Monoclinic MgCu2SnSeTe3 from first principles

This crystal was modelled from MgCu2SiSTe3 (Cm) by replacing S by Se, then replacing Si by Sn.

We optimised the atoms and lattice with plane-wave r2SCAN in our DFT code, keeping the symmetry. For comparison we relaxed it with the hybrid HSE06 (our DFT code) and PBEsol (our DFT code).

Computing times, on virtual CPUs of a shared AMD EPYC server
Method | k-points | One run
r2SCAN (our DFT code) | 5×5×5 | 3.2 min on 1 CPU
r2SCAN (VASP) | 5×5×5 | not given
PBEsol (our DFT code) | 5×5×5 | 78 s on 1 CPU
mBJ (VASP) | 5×5×5 | not given
r2SCAN50 (VASP) | 3×3×3 | not given
HSE06 (our DFT code) | 3×3×3 | 2.4 min on 1 CPU
One run is the wall time to compute the 8-atom cell from scratch, at fixed geometry with those k-points, plus any analysis of its bands, orbitals and charges, which differs between methods. Semilocal runs correct the energies, forces and stresses of HSE06 (our DFT code) for a coarse k-mesh, and a single run's time leaves them out.

Spin-orbit coupling is left out of the properties listed below, though the crystal holds Te. The HSE06 k-mesh is coarse, which can put its gap about 0.05 eV off.

The crystal is monoclinic (Cm). Its primitive cell in POSCAR format:
MgCu2SnSeTe3
1.0
-6.1244 -0.0028 0.0189
0.0022 6.1244 0.0189
3.0198 -3.0195 -6.0767
Mg Sn Se Cu Te
1 1 1 2 3
Direct
0.47 0.47 0.4601
0.0003 0.0003 0.4733
0.103 0.103 0.2032
0.7587 0.2337 0.9876
0.2337 0.7587 0.9876
0.6045 0.6045 0.1945
0.8784 0.3844 0.757
0.3844 0.8784 0.757

Band gap (eV): r2SCAN gives 0.32, HSE06 gives 0.94, PBEsol gives 0.07
Formation energy (eV/atom): r2SCAN gives −0.432, HSE06 gives −0.494, PBEsol gives −0.312
Volume per atom (Å³): r2SCAN gives 28.40, HSE06 gives 28.65, PBEsol gives 27.79
Bulk modulus (GPa): PBEsol gives 51
Harmonic-mean electron mass (m_e): HSE06 gives 0.124
Harmonic-mean hole mass (m_e): HSE06 gives 0.26

In r2SCAN the gap is direct; the valence edge is mainly Te p and Cu d. r2SCAN50 typically makes a semiconductor's gap 2.2 eV too wide. The hybrid r2SCAN50 in the program VASP disagrees on the band gap, giving 3.07 eV.

At 0 K, r2SCAN finds no imaginary vibration at the zone centre.